Ba4Ni7PtP12 (P-1)

This crystal was modelled from BaPt2P3 (P21/c) by replacing 87.5% of the Pt by Ni in an ordered pattern.

We optimised the atoms and lattice with plane-wave PBEsol in VASP, keeping the symmetry. For comparison we relaxed it with the machine-learned potential PET-OMat-S.

Computing times, on virtual CPUs of a shared Intel Xeon server
Method | k-points | One run
PBEsol (VASP) | 4×6×3 | 6.5 min on 16 CPUs
r2SCAN (VASP) | 4×6×3 | 16 min on 16 CPUs
PET-OMat-S | n/a | under 1 s on 1 CPU
One run is the wall time to compute the 24-atom cell from scratch, at fixed geometry with those k-points, plus any analysis of its bands, orbitals and charges, which differs between methods.

The properties listed below are for a state with no moment on Ni. The formation energy's elemental references include orthorhombic P.

Triclinic, P-1 (No. 2), with a = 5.433 Å, b = 8.176 Å, c = 11.230 Å, α = 109.6°, β = 90.4°, γ = 90.1°
P 2i (0.374, 0.080, 0.0718), 2i (0.126, 0.082, 0.5719), 2i (0.883, 0.270, 0.0795), 2i (0.612, 0.275, 0.5683), 2i (0.325, 0.463, 0.6667), 2i (0.175, 0.459, 0.1800)
Ba 2i (0.559, 0.755, 0.1530), 2i (0.065, 0.240, 0.3499)
Ni 1f (1/2, 0, 1/2), 1a (0, 0, 0), 1h (1/2, 1/2, 1/2), 2i (0.028, 0.661, 0.3414), 2i (0.527, 0.335, 0.1689)
Pt 1c (0, 1/2, 0)

Method | Formation energy (eV/atom) | Volume per atom (Å³) | Bulk modulus (GPa)
PBEsol | −0.762 | 19.58 | n/a
PET-OMat-S | −0.692 | 20.49 | 77

It has no band gap in PBEsol.

At 0 K, PET-OMat-S finds no imaginary vibration in a supercell of 48 atoms.